Relaxed structures: Pb2SnS3

Films of Pb2SnS3 with (100) faces were cut to different thicknesses. Each has the bulk's composition, and bare surfaces. Indices refer to the conventional cell of the ordered crystal (Immm). On the cubic axes of the simpler crystal in which Sn and Pb aren't told apart, (100) is of the type {110}. The in-plane lattice was held at the bulk's, and all atoms relaxed.

Pb2SnS3 (Immm), relaxed in LDA (SIESTA):
{"group": "Immm", "cell": {"a": 4.124, "b": 5.835, "c": 12.379}, "sites": [["Pb", "4j", 0, 0.5, 0.1676], ["S", "2c", 0, 0, 0.5], ["S", "4i", 0, 0, 0.1615], ["Sn", "2b", 0, 0.5, 0.5]]}

The (100) surface of Pb2SnS3 (Immm), 4.1 Å film, relaxed in r2SCAN (VASP):
12
Lattice="12.5695 0 0 0 5.9252 0 0 0 15.0682" pbc="T T F"
Pb 2.118 2.963 6.472
Sn 6.285 2.963 6.535
Pb 10.451 2.963 6.472
S 2.018 0 6.885
S 6.285 0 6.917
S 10.552 0 6.885
S 0 2.963 8.151
S 4.267 2.963 8.184
S 8.303 2.963 8.184
Sn 0 0 8.533
Pb 4.167 0 8.596
Pb 8.403 0 8.596

The (100) surface of Pb2SnS3 (Immm), 4.1 Å film, relaxed in PBEsol (VASP):
12
Lattice="12.4162 0 0 0 5.8531 0 0 0 15.0682" pbc="T T F"
Pb 2.094 2.927 6.495
Pb 10.322 2.927 6.495
Sn 6.208 2.927 6.557
S 2 0 6.85
S 6.208 0 6.884
S 10.417 0 6.85
S 0 2.927 8.184
S 4.209 2.927 8.218
S 8.208 2.927 8.218
Sn 0 0 8.511
Pb 4.114 0 8.573
Pb 8.302 0 8.573

The (100) surface of Pb2SnS3 (Immm), 4.1 Å film, relaxed in LDA (SIESTA):
12
Lattice="12.3786 0 0 0 5.8359 0 0 0 15.0682" pbc="T T F"
Pb 2.089 2.918 6.473
Sn 6.189 2.918 6.522
Pb 10.29 2.918 6.473
S 1.992 0 6.852
S 6.189 0 6.878
S 10.387 0 6.852
S 0 2.918 8.191
S 4.198 2.918 8.216
S 8.181 2.918 8.216
Sn 0 0 8.546
Pb 4.101 0 8.595
Pb 8.278 0 8.595

The (100) surface of Pb2SnS3 (Immm), 6.2 Å film, relaxed in r2SCAN (VASP):
18
Lattice="12.5695 0 0 0 5.9252 0 0 0 17.1363" pbc="T T F"
Sn 6.285 2.963 6.52
S 6.285 0 6.551
Pb 2.206 2.963 6.697
Pb 10.363 2.963 6.697
S 1.811 0 6.752
S 10.759 0 6.752
Sn 0 0 8.568
Pb 4.308 0 8.568
Pb 8.261 0 8.568
S 0 2.963 8.568
S 4.45 2.963 8.568
S 8.119 2.963 8.568
S 1.811 0 10.384
S 10.759 0 10.384
Pb 2.206 2.963 10.44
Pb 10.363 2.963 10.44
S 6.285 0 10.585
Sn 6.285 2.963 10.617

The (100) surface of Pb2SnS3 (Immm), 6.2 Å film, relaxed in PBEsol (VASP):
18
Lattice="12.4162 0 0 0 5.8531 0 0 0 17.1363" pbc="T T F"
Sn 6.208 2.927 6.547
S 6.208 0 6.558
S 1.811 0 6.745
S 10.605 0 6.745
Pb 2.179 2.927 6.689
Pb 10.238 2.927 6.689
Sn 0 0 8.568
Pb 4.232 0 8.568
Pb 8.184 0 8.568
S 0 2.927 8.568
S 4.351 2.927 8.568
S 8.065 2.927 8.568
S 1.811 0 10.392
S 10.605 0 10.392
Pb 2.179 2.927 10.447
Pb 10.238 2.927 10.447
S 6.208 0 10.579
Sn 6.208 2.927 10.589

The (100) surface of Pb2SnS3 (Immm), 6.2 Å film, relaxed in LDA (SIESTA):
18
Lattice="12.3786 0 0 0 5.8359 0 0 0 17.1363" pbc="T T F"
Sn 6.189 2.918 6.55
S 6.189 0 6.563
Pb 2.151 2.918 6.639
Pb 10.228 2.918 6.639
S 1.828 0 6.726
S 10.551 0 6.726
Sn 0 0 8.568
Pb 4.191 0 8.568
Pb 8.188 0 8.568
S 0 2.918 8.568
S 4.293 2.918 8.568
S 8.086 2.918 8.568
S 1.828 0 10.411
S 10.551 0 10.411
Pb 2.151 2.918 10.498
Pb 10.228 2.918 10.498
S 6.189 0 10.573
Sn 6.189 2.918 10.587

The (100) surface of Pb2SnS3 (Immm), 8.3 Å film, relaxed in r2SCAN (VASP):
24
Lattice="12.5695 0 0 0 5.9252 0 0 0 19.2045" pbc="T T F"
Pb 2.093 2.963 6.284
Pb 10.476 2.963 6.284
Sn 6.285 2.963 6.376
S 2.019 0 6.645
S 10.551 0 6.645
S 6.285 0 6.688
S 0 2.963 8.044
S 4.221 2.963 8.002
S 8.349 2.963 8.002
Sn 0 0 8.289
Pb 4.185 0 8.415
Pb 8.385 0 8.415
Pb 2.1 2.963 10.79
Pb 10.47 2.963 10.79
Sn 6.285 2.963 10.916
S 2.064 0 11.202
S 6.285 0 11.161
S 10.505 0 11.202
S 0 2.963 12.516
S 4.266 2.963 12.56
S 8.303 2.963 12.56
Sn 0 0 12.828
Pb 4.192 0 12.92
Pb 8.378 0 12.92

The (100) surface of Pb2SnS3 (Immm), 8.3 Å film, relaxed in PBEsol (VASP):
24
Lattice="12.4162 0 0 0 5.8531 0 0 0 19.2045" pbc="T T F"
Pb 2.076 2.927 6.411
Pb 10.34 2.927 6.411
Sn 6.208 2.927 6.5
S 1.998 0 6.709
S 6.208 0 6.717
S 10.418 0 6.709
S 0 2.927 8.173
S 4.172 2.927 8.155
S 8.244 2.927 8.155
Sn 0 0 8.383
Pb 4.14 0 8.475
Pb 8.276 0 8.475
Pb 2.068 2.927 10.729
Pb 10.348 2.927 10.729
Sn 6.208 2.927 10.822
S 2.036 0 11.049
S 6.208 0 11.032
S 10.38 0 11.049
S 0 2.927 12.487
S 4.21 2.927 12.496
S 8.206 2.927 12.496
Sn 0 0 12.704
Pb 4.132 0 12.794
Pb 8.284 0 12.794

The (100) surface of Pb2SnS3 (Immm), 8.3 Å film, relaxed in LDA (SIESTA):
24
Lattice="12.3786 0 0 0 5.8359 0 0 0 19.2045" pbc="T T F"
Pb 2.071 2.918 6.436
Pb 10.307 2.918 6.436
Sn 6.189 2.918 6.516
S 1.989 0 6.744
S 6.189 0 6.732
S 10.389 0 6.744
S 0 2.918 8.227
S 4.163 2.918 8.212
S 8.216 2.918 8.212
Sn 0 0 8.452
Pb 4.127 0 8.521
Pb 8.251 0 8.521
Pb 2.062 2.918 10.684
Pb 10.317 2.918 10.684
Sn 6.189 2.918 10.752
S 2.027 0 10.992
S 6.189 0 10.977
S 10.352 0 10.992
S 0 2.918 12.472
S 4.2 2.918 12.46
S 8.179 2.918 12.46
Sn 0 0 12.688
Pb 4.118 0 12.769
Pb 8.26 0 12.769
